Relaxed structures: InAlO3

In InAlO3, a fraction x of the Al atoms was replaced by Ga. Every composition used one cell of 10 atoms with 2 of these sites, and the atoms and the lattice relaxed.

InAlO3 (Cmc21), relaxed in LDA (CP2K):
{"group": "Cmc2_1", "cell": {"a": 3.21, "b": 14.503, "c": 5.048}, "sites": [["Al", "4a", 0, 0.4067, 0.9406], ["In", "4a", 0, 0.168, 0.9889], ["O", "4a", 0, 0.0632, 0.3203], ["O", "4a", 0, 0.2941, 0.7674], ["O", "4a", 0, 0.3908, 0.2813]]}

In2AlGaO6 (Cm), relaxed in r2SCAN+D3(BJ) (our DFT code):
{"group": "Cm", "cell": {"a": 14.781, "b": 3.23, "c": 5.113, "beta": 91.07}, "sites": [["Al", "2a", 0.4045, 0, 0.0664], ["Ga", "2a", 0.0925, 0.5, 0.5461], ["In", "2a", 0.1718, 0, 0.0012], ["In", "2a", 0.3326, 0.5, 0.5137], ["O", "2a", 0.0606, 0, 0.6911], ["O", "2a", 0.1119, 0.5, 0.199], ["O", "2a", 0.2096, 0.5, 0.7316], ["O", "2a", 0.2943, 0, 0.2357], ["O", "2a", 0.3868, 0, 0.7291], ["O", "2a", 0.4353, 0.5, 0.1892]]}

In2AlGaO6 (Cm), relaxed in rVV10 (our DFT code):
{"group": "Cm", "cell": {"a": 14.983, "b": 3.282, "c": 5.204, "beta": 91.1}, "sites": [["Al", "2a", 0.4052, 0, 0.0659], ["Ga", "2a", 0.0917, 0.5, 0.5448], ["In", "2a", 0.1719, 0, 0.0028], ["In", "2a", 0.3331, 0.5, 0.5158], ["O", "2a", 0.0595, 0, 0.6916], ["O", "2a", 0.1102, 0.5, 0.1971], ["O", "2a", 0.2095, 0.5, 0.7323], ["O", "2a", 0.2952, 0, 0.2363], ["O", "2a", 0.3879, 0, 0.7303], ["O", "2a", 0.4356, 0.5, 0.1862]]}

In2AlGaO6 (Cm), relaxed in HSE06+D3(BJ) (our DFT code):
{"group": "Cm", "cell": {"a": 14.699, "b": 3.217, "c": 5.089, "beta": 90.98}, "sites": [["Al", "2a", 0.0954, 0.5, 0.934], ["Ga", "2a", 0.4077, 0, 0.4534], ["In", "2a", 0.1673, 0, 0.4865], ["In", "2a", 0.3283, 0.5, 0.9989], ["O", "2a", 0.0645, 0, 0.8106], ["O", "2a", 0.1132, 0.5, 0.2718], ["O", "2a", 0.2058, 0.5, 0.7644], ["O", "2a", 0.2903, 0, 0.2685], ["O", "2a", 0.3879, 0, 0.801], ["O", "2a", 0.4395, 0.5, 0.3079]]}

In2AlGaO6 (Cm), relaxed in LDA (CP2K):
{"group": "Cm", "cell": {"a": 14.437, "b": 3.24, "c": 5.085, "beta": 91.18}, "sites": [["Al", "2a", 0.4087, 0, 0.067], ["Ga", "2a", 0.0892, 0.5, 0.5448], ["In", "2a", 0.1709, 0, 0.0022], ["In", "2a", 0.3344, 0.5, 0.5153], ["O", "2a", 0.058, 0, 0.6925], ["O", "2a", 0.1062, 0.5, 0.193], ["O", "2a", 0.209, 0.5, 0.7323], ["O", "2a", 0.2955, 0, 0.2371], ["O", "2a", 0.3907, 0, 0.7283], ["O", "2a", 0.4373, 0.5, 0.1905]]}

InGaO3 (Cmc21), relaxed in r2SCAN+D3(BJ) (our DFT code):
{"group": "Cmc2_1", "cell": {"a": 3.259, "b": 14.71, "c": 5.14}, "sites": [["Ga", "4a", 0, 0.4091, 0.5535], ["In", "4a", 0, 0.1699, 0.505], ["O", "4a", 0, 0.0604, 0.2004], ["O", "4a", 0, 0.2915, 0.7356], ["O", "4a", 0, 0.3889, 0.207]]}

InGaO3 (Cmc21), relaxed in rVV10 (our DFT code):
{"group": "Cmc2_1", "cell": {"a": 3.319, "b": 14.906, "c": 5.234}, "sites": [["Ga", "4a", 0, 0.41, 0.5521], ["In", "4a", 0, 0.1697, 0.5065], ["O", "4a", 0, 0.0596, 0.201], ["O", "4a", 0, 0.2916, 0.7367], ["O", "4a", 0, 0.3909, 0.2051]]}

InGaO3 (Cmc21), relaxed in HSE06+D3(BJ) (our DFT code):
{"group": "Cmc2_1", "cell": {"a": 3.245, "b": 14.682, "c": 5.12}, "sites": [["Ga", "4a", 0, 0.4085, 0.9465], ["In", "4a", 0, 0.1701, 0.9951], ["O", "4a", 0, 0.0608, 0.2994], ["O", "4a", 0, 0.2912, 0.7643], ["O", "4a", 0, 0.3882, 0.2932]]}
